Computed properties of LaAuSi (P-6m2)

The starting structure is a calculated one from the Alexandria database (agm003161196).

We optimised the atoms and lattice with plane-wave r2SCAN in VASP, keeping the symmetry. We then ran the hybrid HSE06 (VASP) on the result. For comparison we relaxed it with PBEsol (VASP) and the machine-learned potential PET-OMat-S.

Computing times, on virtual CPUs of a shared Intel Xeon server
Method | k-points | One run
r2SCAN (VASP) | 11×11×10 | not given
r2SCAN (GPAW) | 11×11×10 | 72 s on 4 CPUs
PBEsol (VASP) | 11×11×10 | not given
r2SCAN+D3(BJ) (VASP) | 11×11×10 | not given
rMGGAC (VASP) | 11×11×10 | not given
MS1 (VASP) | 11×11×10 | not given
HSE06 (VASP) | 10×10×10 | not given
PET-OMat-S | n/a | under 1 s on 1 CPU
One run is the wall time to compute the 3-atom cell from scratch, at fixed geometry with those k-points, plus any analysis of its bands, orbitals and charges, which differs between methods. HSE06 (VASP) takes its exact exchange from every second k-point along each axis.

The Fermi velocity is from interpolated bands, which at times puts it 10 to 20% too low. HSE06 tends to make a metal's bands too wide and its moments too large, so a GGA is often nearer to measurement. The density of states is a broadened average over interpolated bands, and can be 20% or more from the value at the Fermi level itself.

Property | r2SCAN | HSE06 | PBEsol | PET-OMat-S
Formation energy (eV/atom) | −0.942 | n/a | −0.871 | −0.855
Volume per atom (Å³) | 23.41 | n/a | 22.63 | 23.49
Bulk modulus (GPa) | n/a | n/a | 96 | 84
Density of states at E_F (states/eV per atom) | 0.61 | 0.45 | 0.69 | n/a
Shear modulus (GPa) | n/a | n/a | 42 | 38
Debye temperature from elasticity (K) | n/a | n/a | 256 | 245
Highest phonon at Γ (cm⁻¹) | n/a | n/a | 289 | 275
Mean Fermi velocity (10⁵ m/s) | 2.9 | 4.0 | 2.9 | n/a

It has no band gap in r2SCAN. It has none in HSE06 either.

At 0 K, PBEsol finds no imaginary vibration at the zone centre.

{"space_group": "P-6m2 (No. 187)", "abc_angstrom": [4.337, 4.337, 4.312], "angles": [90, 90, 120], "sites": [["Si", "1f", 0.6667, 0.3333, 0.5], ["La", "1a", 0, 0, 0], ["Au", "1d", 0.3333, 0.6667, 0.5]]}